Relaxed structures: Mg2Pd9Au

One point defect at a time was put into Mg2Pd9Au: Au-on-Mg antisite; Mg-on-Pd antisite (site 1 of 4). The perfect cell has 24 atoms. Its lattice was held, and the atoms relaxed.

Mg2Pd9Au (P4/mmm), relaxed in r2SCAN:
{"group": "P4/mmm", "cell": {"a": 3.938, "c": 11.826}, "sites": [["Au", "1a", 0, 0, 0], ["Mg", "2g", 0, 0, 0.335], ["Pd", "1c", 0.5, 0.5, 0], ["Pd", "2e", 0, 0.5, 0.5], ["Pd", "2h", 0.5, 0.5, 0.3352], ["Pd", "4i", 0, 0.5, 0.1699]]}

Mg2Pd9Au (P4/mmm), relaxed in PBEsol:
{"group": "P4/mmm", "cell": {"a": 3.91, "c": 11.731}, "sites": [["Au", "1a", 0, 0, 0], ["Mg", "2g", 0, 0, 0.3348], ["Pd", "1c", 0.5, 0.5, 0], ["Pd", "2e", 0, 0.5, 0.5], ["Pd", "2h", 0.5, 0.5, 0.3345], ["Pd", "4i", 0, 0.5, 0.1689]]}

Mg2Pd9Au (P4/mmm), relaxed in r2SCAN+SOC:
{"group": "P4/mmm", "cell": {"a": 3.935, "c": 11.832}, "sites": [["Au", "1a", 0, 0, 0], ["Mg", "2g", 0, 0, 0.3349], ["Pd", "1c", 0.5, 0.5, 0], ["Pd", "2e", 0, 0.5, 0.5], ["Pd", "2h", 0.5, 0.5, 0.3349], ["Pd", "4i", 0, 0.5, 0.1696]]}

A neutral Au-on-Mg antisite in Mg2Pd9Au (P4/mmm), 24-atom cell, relaxed in r2SCAN:
{"group": "I4mm", "cell": {"a": 5.569, "c": 23.652}, "sites": [["Au", "2a", 0, 0, 0.1671], ["Au", "2a", 0, 0, 0.5003], ["Au", "2a", 0, 0, 0.9993], ["Mg", "2a", 0, 0, 0.3334], ["Mg", "2a", 0, 0, 0.6672], ["Mg", "2a", 0, 0, 0.8329], ["Pd", "4b", 0, 0.5, 0.1678], ["Pd", "4b", 0, 0.5, 0.3329], ["Pd", "4b", 0, 0.5, 0.4993], ["Pd", "8c", 0.2487, 0.2487, 0.5842], ["Pd", "8c", 0.2493, 0.2493, 0.7509], ["Pd", "8c", 0.2496, 0.2496, 0.4149]]}

A neutral Au-on-Mg antisite in Mg2Pd9Au (P4/mmm), 24-atom cell, relaxed in PBEsol:
{"group": "I4mm", "cell": {"a": 5.529, "c": 23.461}, "sites": [["Au", "2a", 0, 0, 0.167], ["Au", "2a", 0, 0, 0.5003], ["Au", "2a", 0, 0, 0.9994], ["Mg", "2a", 0, 0, 0.3333], ["Mg", "2a", 0, 0, 0.6672], ["Mg", "2a", 0, 0, 0.833], ["Pd", "4b", 0, 0.5, 0.1674], ["Pd", "4b", 0, 0.5, 0.333], ["Pd", "4b", 0, 0.5, 0.4994], ["Pd", "8c", 0.2491, 0.2491, 0.584], ["Pd", "8c", 0.2496, 0.2496, 0.7506], ["Pd", "8c", 0.2496, 0.2496, 0.4154]]}

A neutral Au-on-Mg antisite in Mg2Pd9Au (P4/mmm), 24-atom cell, relaxed in r2SCAN+SOC:
{"group": "I4mm", "cell": {"a": 5.565, "c": 23.665}, "sites": [["Au", "2a", 0, 0, 0.1671], ["Au", "2a", 0, 0, 0.5003], ["Au", "2a", 0, 0, 0.9993], ["Mg", "2a", 0, 0, 0.3334], ["Mg", "2a", 0, 0, 0.6672], ["Mg", "2a", 0, 0, 0.8329], ["Pd", "4b", 0, 0.5, 0.1676], ["Pd", "4b", 0, 0.5, 0.3329], ["Pd", "4b", 0, 0.5, 0.4993], ["Pd", "8c", 0.2489, 0.2489, 0.5842], ["Pd", "8c", 0.2494, 0.2494, 0.7508], ["Pd", "8c", 0.2496, 0.2496, 0.4151]]}

A neutral Mg-on-Pd antisite (site 1 of 4) in Mg2Pd9Au (P4/mmm), 24-atom cell, relaxed in r2SCAN:
{"group": "I4/mmm", "cell": {"a": 5.569, "c": 23.652}, "sites": [["Au", "4c", 0, 0.5, 0], ["Mg", "2a", 0, 0, 0], ["Mg", "8g", 0, 0.5, 0.1678], ["Pd", "2b", 0, 0, 0.5], ["Pd", "4e", 0, 0, 0.1668], ["Pd", "4e", 0, 0, 0.332], ["Pd", "8f", 0.25, 0.25, 0.25], ["Pd", "16m", 0.2499, 0.2499, 0.4156]]}

A neutral Mg-on-Pd antisite (site 1 of 4) in Mg2Pd9Au (P4/mmm), 24-atom cell, relaxed in PBEsol:
{"group": "I4/mmm", "cell": {"a": 5.529, "c": 23.461}, "sites": [["Au", "4c", 0, 0.5, 0], ["Mg", "2a", 0, 0, 0], ["Mg", "8g", 0, 0.5, 0.1677], ["Pd", "2b", 0, 0, 0.5], ["Pd", "4e", 0, 0, 0.1666], ["Pd", "4e", 0, 0, 0.3322], ["Pd", "8f", 0.25, 0.25, 0.25], ["Pd", "16m", 0.2497, 0.2497, 0.4157]]}

A neutral Mg-on-Pd antisite (site 1 of 4) in Mg2Pd9Au (P4/mmm), 24-atom cell, relaxed in r2SCAN+SOC:
{"group": "I4/mmm", "cell": {"a": 5.565, "c": 23.665}, "sites": [["Au", "4c", 0, 0.5, 0], ["Mg", "2a", 0, 0, 0], ["Mg", "8g", 0, 0.5, 0.1678], ["Pd", "2b", 0, 0, 0.5], ["Pd", "4e", 0, 0, 0.1667], ["Pd", "4e", 0, 0, 0.3322], ["Pd", "8f", 0.25, 0.25, 0.25], ["Pd", "16m", 0.2499, 0.2499, 0.4158]]}
